Computed properties of ScNbGa2Sb2 (Amm2)

The starting structure is that of ZrGe2 (Cmcm), with Zr replaced by equal parts of Sc and Nb and Ge replaced by equal parts of Ga and Sb in one ordered arrangement.

VASP relaxed the cell in PBEsol, with PBE PAW potentials (Sc_sv, Ga_d, Nb_sv, Sb), a 450 eV cutoff, Gaussian smearing of 0.1 eV. A copy was also relaxed with the machine-learned potential MACE-MPA-0.

Computing times, on virtual CPUs of a shared server
Method | k-points | One run
PBEsol (VASP) | 9×9×9 | 3 min on 2 CPUs
MACE-MPA-0 | n/a | under 1 s on 1 CPU
One run is the wall time to compute the 6-atom cell from scratch, at fixed geometry with those k-points, plus any analysis of its bands, orbitals and charges, which differs between methods.

The density of states is a broadened average over interpolated bands, and can be 20% or more from the value at the Fermi level itself.

data_ScNbGa2Sb2
_symmetry_space_group_name_H-M 'Amm2'
_symmetry_Int_Tables_number 38
_cell_length_a 3.931
_cell_length_b 3.941
_cell_length_c 15.007
_cell_angle_alpha 90
_cell_angle_beta 90
_cell_angle_gamma 90
loop_
_atom_site_label
_atom_site_fract_x
_atom_site_fract_y
_atom_site_fract_z
Sc1 0.5 0 0.9019
Ga1 0 0 0.4249
Ga2 0 0 0.7519
Nb1 0 0 0.1119
Sb1 0.5 0 0.5561
Sb2 0.5 0 0.2533

Property | Method and value
Formation energy (eV/atom) | PBEsol gives −0.368, MACE-MPA-0 gives −0.320
Volume per atom (Å³) | PBEsol gives 19.38, MACE-MPA-0 gives 20.02
Bulk modulus (GPa) | MACE-MPA-0 gives 91
Density of states at E_F (states/eV per atom) | PBEsol gives 0.36

It has no band gap in PBEsol, and the states at the Fermi level are mainly Nb d and Sc d.

At 0 K, MACE-MPA-0 finds no imaginary vibration in a supercell of 24 atoms.